BiAuTe2 (R-3m)

This crystal was built from ScAuTe2 (R-3m) by replacing Sc by Bi.

Method
Structure relaxed by HSE06 in the program VASP. Also run on that structure: LAK (VASP). Relaxed separately: r2SCAN (VASP) and the machine-learned potential PET-OMat-S.

Computing times, on virtual CPUs of a shared Intel Xeon server
Method | k-points | One run
HSE06 (VASP) | 4×4×4 | 5.4 min on 8 CPUs
r2SCAN (VASP) | 8×8×8 | 3.7 min on 1 CPU
LAK (VASP) | 8×8×8 | 6.3 min on 1 CPU
OFR2 (VASP) | 8×8×8 | 3.2 min on 1 CPU
r2SCAN0 (VASP) | 5×5×5 | 4.8 min on 16 CPUs
G0W0@HSE06 (VASP) | 3×3×3 | 9.3 min on 16 CPUs
evGW@r2SCAN (VASP) | 3×3×3 | 7.2 min on 16 CPUs
PET-OMat-S | n/a | under 1 s on 1 CPU
One run is the wall time to compute the 4-atom cell from scratch, at fixed geometry with those k-points, plus any analysis of its bands, orbitals and charges, which differs between methods. Semilocal runs correct the energies, forces and stresses of HSE06 (VASP) for a coarse k-mesh, and a single run's time leaves them out.

Spin-orbit coupling is left out of the properties listed below, though the crystal holds Bi and Te. The HSE06 k-mesh is coarse, which can put its gap about 0.05 eV off.

Structure
The crystal is trigonal, R-3m (No. 166, hexagonal axes), with a = 4.670 Å, c = 24.989 Å. Its sites are Bi 3b (0, 0, 1/2); Te 6c (0, 0, 0.1025); Au 3a (0, 0, 0). Bi has 6 Te at 3.14 Å.

Stability
At 0 K, PBEsol in the program VASP finds a vibration that is very soft or unstable.

Properties
Property | Method and value
Band gap (eV) | HSE06 gives 1.08, r2SCAN gives 0.92, LAK gives 0.88
Formation energy (eV/atom) | HSE06 gives −0.118, r2SCAN gives −0.068, PET-OMat-S gives −0.090
Volume per atom (Å³) | HSE06 gives 39.32, r2SCAN gives 39.33, PET-OMat-S gives 40.68
Bulk modulus (GPa) | PET-OMat-S gives 35
Harmonic-mean electron mass (m_e) | r2SCAN gives 0.200
Harmonic-mean hole mass (m_e) | LAK gives 0.55
Shear modulus (GPa) | PET-OMat-S gives 9
Highest TO phonon at Γ (cm⁻¹) | r2SCAN gives 201, PET-OMat-S gives 201

In HSE06 the gap is indirect; the conduction edge is mainly Bi p and Te s. evGW@r2SCAN tends to overestimate gaps. The self-consistent evGW@r2SCAN in the program VASP gives a band gap of 1.10 eV. r2SCAN0 typically makes a semiconductor's gap 0.7 eV too wide. The hybrid r2SCAN0 in the program VASP disagrees on the band gap, giving 1.82 eV. LDA in the program GPAW disagrees on the band gap, giving 0.51 eV.